Computed properties of VMnGa2 (F-43m)

This crystal was built from VMnAl2 (F-43m) by replacing Al by Ga.

Method
We optimised the atoms and lattice with plane-wave r2SCAN in our DFT code, keeping the symmetry. For comparison we relaxed it with the hybrid HISS (our DFT code), PBEsol (our DFT code) and the machine-learned potential MACE-MPA-0.

Computing times, on virtual CPUs of a shared AMD EPYC server
Method | k-points | One run
r2SCAN (our DFT code) | 11×11×11 | 35 s on 1 CPU
r2SCAN (VASP) | 11×11×11 | not given
PBEsol (our DFT code) | 11×11×11 | 23 s on 1 CPU
rSCAN (VASP) | 11×11×11 | not given
HISS (our DFT code) | 10×10×10 | 50 s on 4 CPUs
HSE06 (our DFT code) | 10×10×10 | 60 s on 6 CPUs
RPA@PBEsol (VASP) | n/a | not given
MACE-MPA-0 | n/a | under 1 s on 1 CPU
PBEsol+DMFT (w2dynamics) | 18×18×18 | not given
One run is the wall time to compute the 4-atom cell from scratch, at fixed geometry with those k-points, plus any analysis of its bands, orbitals and charges, which differs between methods. The RPA's time for a cell covers about twenty starts of its program, on the primitive cell and several k-meshes, which count as one run. DMFT's k-points and times are for primitive cells, which can have fewer atoms, and one run covers its bands and all the iterations of its loop.

A machine-learned potential finds that this structure, once disturbed, distorts and gains at least 124 meV per atom. The properties listed below are for a state with no moment on Mn. The formation energy's elemental references include antiferromagnetic fcc Mn. The Fermi velocity is from interpolated bands, which at times puts it 10 to 20% too low. HISS tends to make a metal's bands too wide and its moments too large, so a GGA is often nearer to measurement. HISS is a doubly range-separated hybrid on PBE, with exact exchange only at middle range. The density of states is a broadened average over interpolated bands, and can be 20% or more from the value at the Fermi level itself. A review of the runs doubts the highest phonon at Γ, volume per atom, formation energy and density of states from r2SCAN (our DFT code), rSCAN (VASP), HISS (our DFT code) and HSE06 (our DFT code), as a missing or small moment may come from starting with too little spin, or none.

Properties
Formation energy (eV/atom): r2SCAN gives 0.089, PBEsol gives −0.034, MACE-MPA-0 gives 0.023
Volume per atom (Å³): r2SCAN gives 12.74, HISS gives 12.43, PBEsol gives 12.62, MACE-MPA-0 gives 13.63
Density of states at E_F (states/eV per atom): r2SCAN gives 0.14, HISS gives 0.14, PBEsol gives 0.18
Highest phonon at Γ (cm⁻¹): r2SCAN gives 264, HISS gives 251, PBEsol gives 264, MACE-MPA-0 gives 212
Mean Fermi velocity (10⁵ m/s): PBEsol gives 2.2

It has no band gap in r2SCAN, and the states at the Fermi level are mainly Mn d and V d. It has none in HISS either. The hybrid HSE06 in our DFT code disagrees on the formation energy, giving 0.442 eV/atom. Dynamical mean-field theory (PBEsol+DMFT in w2dynamics; U = 6 eV and J = 0.76 eV on Mn d; U = 4.9 eV and J = 0.64 eV on V d) describes the paramagnet at 600 K. Such results depend on U and J. The paramagnet is a Fermi liquid. It has a mass enhancement of 1.4 and no large unscreened d moment.

Stability
At 0 K, r2SCAN finds no imaginary vibration at the zone centre, though PBEsol finds it unstable against strain. In r2SCAN it is unstable against its elements. The RPA's numerical error is about 5 meV per atom in a crystal with a clear gap and 15 in one without (40 in a magnetic metal), or at times three times that, so it doesn't resolve smaller differences. Its formation energies count from magnetic elements whose own energies can be 0.1 to 0.2 eV per atom off. In RPA@PBEsol (VASP), at the r2SCAN geometry and so with some strain energy, this crystal's formation energy from the elements is −0.046 eV/atom.

Structure
The crystal is cubic, F-43m (No. 216), with a = 5.884 Å. Its sites are Ga 4b (0, 0, 1/2), 4d (1/4, 1/4, 3/4); V 4a (0, 0, 0); Mn 4c (1/4, 1/4, 1/4).